Computed properties of CdGe2ZnO4 (Imm2)

CdGe2ZnO4 was built from MgSn2ZnO4 (Imm2; itself made from SnO by substitution) by replacing Mg by Cd, then replacing Sn by Ge.

How was it computed?
Structure relaxed by r2SCAN+rVV10 in the program VASP. Also run on that structure: the hybrid HSE06 (VASP). Relaxed separately: rev-vdW-DF2 (VASP).

Computing times, on virtual CPUs of a shared Intel Xeon server
Method | k-points | One run
r2SCAN+rVV10 (VASP) | 9×9×9 | 3 min on 16 CPUs
rev-vdW-DF2 (VASP) | 9×9×9 | 2.9 min on 6 CPUs
HSE06 (VASP) | 5×5×5 | 35 min on 16 CPUs
One run is the wall time to compute the 8-atom cell from scratch, at fixed geometry with those k-points, plus any analysis of its bands, orbitals and charges, which differs between methods.

A machine-learned potential finds that this structure, once disturbed, distorts and gains at least 249 meV per atom.

What does the calculation predict?
Band gap (eV): r2SCAN+rVV10 gives 0.60, HSE06 gives 1.22, rev-vdW-DF2 gives 0.40
Formation energy (eV/atom): r2SCAN+rVV10 gives −1.140, rev-vdW-DF2 gives −1.108
Volume per atom (Å³): r2SCAN+rVV10 gives 13.65, rev-vdW-DF2 gives 14.30

In r2SCAN+rVV10 the gap is indirect; the valence edge is mainly O p, Ge p and Ge s.

Where are the atoms?
The crystal is orthorhombic (Imm2). Its primitive cell in extended XYZ format, in Å:
8
Lattice="-2.5909 2.7316 3.8562 2.5909 -2.7316 3.8562 2.5909 2.7316 -3.8562" pbc="T T T"
O 1.278 -1.23 2.029
O 1.278 1.23 2.029
O 1.313 3.962 -1.827
O 1.313 1.501 -1.827
Cd 0 0 4.781
Zn 0 2.732 2.42
Ge 0 0 1.057
Ge 2.591 0 2.907

Zn has 4 O at 2.01 Å; Cd has 4 O at 2.28 Å; Ge has 4 O at 2.00 to 2.02 Å.